Tetragonal MgHfRh4Zn2 from first principles

This crystal was built from MgHfRh4Zn2 (P4/mmm) by rearranging the Mg and Zn atoms into a pattern of space group P4/mmm.

Method
We optimised the atoms and lattice with plane-wave r2SCAN in VASP, keeping the symmetry. For comparison we relaxed it with PBEsol (GPAW) and the machine-learned potential PET-MAD-S 1.6.

Computing times, on virtual CPUs of a shared Intel Xeon server
Method | k-points | One run
r2SCAN (VASP) | 8×8×6 | not given
r2SCAN (GPAW) | 8×8×6 | 6.7 min on 8 CPUs
PBEsol (GPAW) | 8×8×6 | 4 min on 4 CPUs
MS-PBEl (VASP) | 8×8×6 | not given
LAK (VASP) | 8×8×6 | not given
PET-MAD-S 1.6 | n/a | under 1 s on 1 CPU
PBEsol+DMFT (w2dynamics) | 10×10×8 | not given
One run is the wall time to compute the 8-atom cell from scratch, at fixed geometry with those k-points, plus any analysis of its bands, orbitals and charges, which differs between methods. DMFT's k-points and times are for primitive cells, which can have fewer atoms, and one run covers its bands and all the iterations of its loop.

The density of states is a broadened average over interpolated bands, and can be 20% or more from the value at the Fermi level itself.

Structure
data_MgHfRh4Zn2
_symmetry_space_group_name_H-M 'P4/mmm'
_symmetry_Int_Tables_number 123
_cell_length_a 4.379
_cell_length_b 4.379
_cell_length_c 6.06
_cell_angle_alpha 90
_cell_angle_beta 90
_cell_angle_gamma 90
loop_
_atom_site_label
_atom_site_fract_x
_atom_site_fract_y
_atom_site_fract_z
Zn1 0 0 0
Mg1 0 0 0.5
Zn2 0.5 0.5 0
Rh1 0 0.5 0.2379
Hf1 0.5 0.5 0.5

Stability
At 0 K, PET-MAD-S 1.6 finds no imaginary vibration in a supercell of 64 atoms.

Properties
Property | Method and value
Formation energy (eV/atom) | r2SCAN gives −0.728, PBEsol gives −0.646, PET-MAD-S 1.6 gives −0.715
Volume per atom (Å³) | r2SCAN gives 14.52, PBEsol gives 14.43, PET-MAD-S 1.6 gives 14.49
Bulk modulus (GPa) | PET-MAD-S 1.6 gives 169
Density of states at E_F (states/eV per atom) | r2SCAN gives 0.33, PBEsol gives 0.35

It has no band gap in r2SCAN, and the states at the Fermi level are mainly Rh d. Dynamical mean-field theory (PBEsol+DMFT in w2dynamics; U = 4.5 eV and J = 0.67 eV on Rh d) describes the paramagnet at 600 K. Such results depend on U and J. The paramagnet is a Fermi liquid. It has a mass enhancement of 1.1 and no large unscreened d moment.